Mo4GaSe4S4 (Cm)

The starting structure is that of Mo4AlS8 (F-43m), with Al replaced by Ga and half of the S replaced by Se in one ordered arrangement.

How was it computed?
The DFT code relaxed the cell in PBEsol, with the DFT code's soft PAW datasets, plane waves to 420 eV, Gaussian smearing of 0.1 eV. A copy was also relaxed with the machine-learned potential PET-OMat-S.

Computing times, on virtual CPUs of a shared Intel Xeon (Granite Rapids) server
Method | k-points | One run
PBEsol | 6×6×6 | 2.2 min on 12 CPUs
HSE06 | 3×3×3 | 4.1 min on 6 CPUs
PET-OMat-S | n/a | under 1 s on 1 CPU
One run is the wall time to compute the 13-atom cell from scratch, at fixed geometry with those k-points, plus any analysis of its bands, orbitals and charges, which differs between methods.

The formation energy's elemental references include the S8 molecule. The spins were started parallel, and another order may lie lower. The k-mesh alone can make changes of about 3% in the density of states, so its trend here is hardly resolved.

Where are the atoms?
The crystal is monoclinic (Cm). Its primitive cell in extended XYZ format, in Å:
13
Lattice="3.3625 -3.5085 4.9342 3.3625 3.5085 4.9342 -6.9278 0 0.0001" pbc="T T T"
S -3.52 1.583 3.585
S -3.52 -1.583 3.585
S -5.027 0 1.372
S 1.656 0 6.229
Ga -0.109 0 9.802
Se -2.098 0 6.343
Se -0.076 1.96 3.57
Se -0.076 -1.96 3.57
Se -1.873 0 1.337
Mo -0.148 1.442 5.962
Mo -0.148 -1.442 5.962
Mo -1.487 0 3.971
Mo 1.355 0 3.923

What is known of its stability?
At 0 K, PET-OMat-S finds no imaginary vibration at the zone centre.

What does the calculation predict?
Property | PBEsol | PET-OMat-S
Formation energy (eV/atom) | −0.721 | −0.674
Spin moment per atom (μB) | 0.06 | n/a
Volume per atom (Å³) | 18.45 | 19.28
Bulk modulus (GPa) | n/a | 84

It has no band gap in PBEsol, and the states at the Fermi level are mainly Mo d.